Relaxed structures: Cu3Ni3In2Sb2

Biaxial strain was applied to Cu3Ni3In2Sb2 in the (001) plane. Positive strain is tensile. Indices refer to the conventional cell of the ordered crystal (Pmm2). The atoms and the rest of the lattice relaxed, so that the only stress is the imposed one.

Cu3Ni3In2Sb2 (Pmm2), -1.2% biaxial strain in the (001) plane, relaxed in PBEsol (VASP):
{"group": "Pmm2", "cell": {"a": 4.13, "b": 5.154, "c": 7.404}, "sites": [["Cu", "1d", 0.5, 0.5, 0.5023], ["Cu", "2h", 0.5, 0.241, 0.1674], ["In", "1a", 0, 0, 0.9752], ["In", "1c", 0.5, 0, 0.5213], ["Ni", "1b", 0, 0.5, 0.0063], ["Ni", "2g", 0, 0.2585, 0.6643], ["Sb", "1b", 0, 0.5, 0.3319], ["Sb", "1d", 0.5, 0.5, 0.8328]]}

Cu3Ni3In2Sb2 (Pmm2), -2.4% biaxial strain in the (001) plane, relaxed in PBEsol (VASP):
{"group": "Pmm2", "cell": {"a": 4.079, "b": 5.091, "c": 7.51}, "sites": [["Cu", "1d", 0.5, 0.5, 0.506], ["Cu", "2h", 0.5, 0.2417, 0.167], ["In", "1a", 0, 0, 0.9733], ["In", "1c", 0.5, 0, 0.5161], ["Ni", "1b", 0, 0.5, 0.0094], ["Ni", "2g", 0, 0.2573, 0.6653], ["Sb", "1b", 0, 0.5, 0.3315], ["Sb", "1d", 0.5, 0.5, 0.8325]]}

Cu3Ni3In2Sb2 (Pmm2), -3.6% biaxial strain in the (001) plane, relaxed in PBEsol (VASP):
{"group": "Pmm2", "cell": {"a": 4.029, "b": 5.029, "c": 7.619}, "sites": [["Cu", "1d", 0.5, 0.5, 0.5105], ["Cu", "2h", 0.5, 0.2422, 0.1665], ["In", "1a", 0, 0, 0.9708], ["In", "1c", 0.5, 0, 0.5098], ["Ni", "1b", 0, 0.5, 0.0129], ["Ni", "2g", 0, 0.2559, 0.666], ["Sb", "1b", 0, 0.5, 0.3316], ["Sb", "1d", 0.5, 0.5, 0.8327]]}

Cu3Ni3In2Sb2 (Pmm2), -3.6% biaxial strain in the (001) plane, other dimensions held, relaxed in PBEsol (VASP):
{"group": "Pmm2", "cell": {"a": 4.029, "b": 5.029, "c": 7.309}, "sites": [["Cu", "1d", 0.5, 0.5, 0.5048], ["Cu", "2h", 0.5, 0.2414, 0.1679], ["In", "1a", 0, 0, 0.9756], ["In", "1c", 0.5, 0, 0.5136], ["Ni", "1b", 0, 0.5, 0.0085], ["Ni", "2g", 0, 0.2564, 0.6645], ["Sb", "1b", 0, 0.5, 0.3326], ["Sb", "1d", 0.5, 0.5, 0.8333]]}
